Orthorhombic Ag2FeSi2O6 from first principles

The starting structure is that of Na2ZnSi2O6 (Fdd2), with Zn replaced by Fe, and Na replaced by Ag.

VASP relaxed the atoms and the lattice in PBE+U, with PBE PAW potentials (O, Si, Fe_pv, Ag), a 520 eV cutoff, Gaussian smearing of 0.05 eV, U = 5.3 eV on Fe d and 4×4×4 k-points along the computed cell's own vectors. r2SCAN was run once at that geometry, with no U, from the same starting spins. The spins are collinear and spin–orbit coupling is left out, so no moment has an orbital part. An atom's moment is the part within a sphere round it, so the atoms' moments needn't add up to the cell's. In a test, such moments on V to Ni lay typically 0.2 to 0.4 μB from measured ordered moments. In a test, a search of spin orders like the one below ended with antiparallel spins for three in four known antiferromagnets, and with parallel ones for seven in eight ferromagnets.

Computing times, on virtual CPUs of a shared Intel Xeon server
Method | k-points | Work | Runs | Total CPU time
PBE+U (VASP) | 4×4×4 | 1 cell of 22 atoms, relaxed | 3 | 1.7 h
r2SCAN (VASP) | 4×4×4 | 1 cell of 22 atoms, fixed geometry | 1 | 54 min
A total includes any relaxation, mostly from another method's geometry, and further runs for band edges, spin states, other properties or references, whose cells and meshes can differ.

The PBE+U formation energy is against the pure elements, each relaxed by the same method but with no U on Fe. It includes the fitted corrections of Wang et al. (2021) that the Materials Project uses: −0.687 eV for each O and −2.256 eV for each Fe. In a test on known compounds, such values lay typically 0.05 eV per atom from measured enthalpies, and over 0.18 in one case of ten. It doesn't show whether the crystal is stable against other compounds.

The crystal is orthorhombic (Fdd2). Its 22-atom cell in POSCAR format:
Ag2FeSi2O6
1.0
-3.9958 0 -3.5985
3.9958 0 -3.5985
-3.9958 -10.9178 0
O Si Fe Ag
12 4 2 4
Direct
0.0965 0.7112 0.0422
0.7112 0.0965 0.9578
0.419 0.8887 0.5422
0.8887 0.419 0.4578
0.042 0.0449 0.2598
0.0449 0.042 0.7402
0.5351 0.0517 0.7598
0.0517 0.5351 0.2402
0.4892 0.7992 0.1576
0.7992 0.4892 0.8424
0.3968 0.3915 0.3424
0.3915 0.3968 0.6576
0.1778 0.7731 0.172
0.7731 0.1778 0.828
0.3512 0.0998 0.672
0.0998 0.3512 0.328
0.7729 0.7729 0
0.5229 0.5229 0.5
0.6507 0.3468 0.1462
0.3468 0.6507 0.8538
0.9506 0.547 0.6462
0.547 0.9506 0.3538

Spin moments in μB, in the same order of atoms:
PBE+U: 0.03 0.03 0.03 0.03 0.00 0.00 0.00 0.00 0.02 0.02 0.02 0.02 0.01 0.01 0.01 0.01 3.72 3.72 0.01 0.01 0.01 0.01
r2SCAN: 0.06 0.06 0.06 0.06 0.00 0.00 0.00 0.00 0.05 0.05 0.05 0.05 0.01 0.01 0.01 0.01 3.62 3.62 0.01 0.01 0.01 0.01

Property | Method and value
Net spin moment of the 22-atom cell | PBE+U gives 8.00 μB, r2SCAN gives 8.03 μB
Formation energy | PBE+U gives −2.104 eV/atom
Volume | PBE+U gives 14.27 Å³ per atom

In PBE+U the state given has parallel spins, and a gap at the computed k-points. Its spins started with sizes of 5 μB on Fe. The crystal was first relaxed from a start with parallel spins, and one other pattern of signs was then tried at that geometry. The first state is the one given. The other had antiparallel spins that cancel, and lay within 1 meV per atom of Fe of it, above or below. So small a difference leaves the true order open. The relaxation kept the symmetry of the atoms and their starting spins. Any distortions of under 0.02 Å were then averaged out.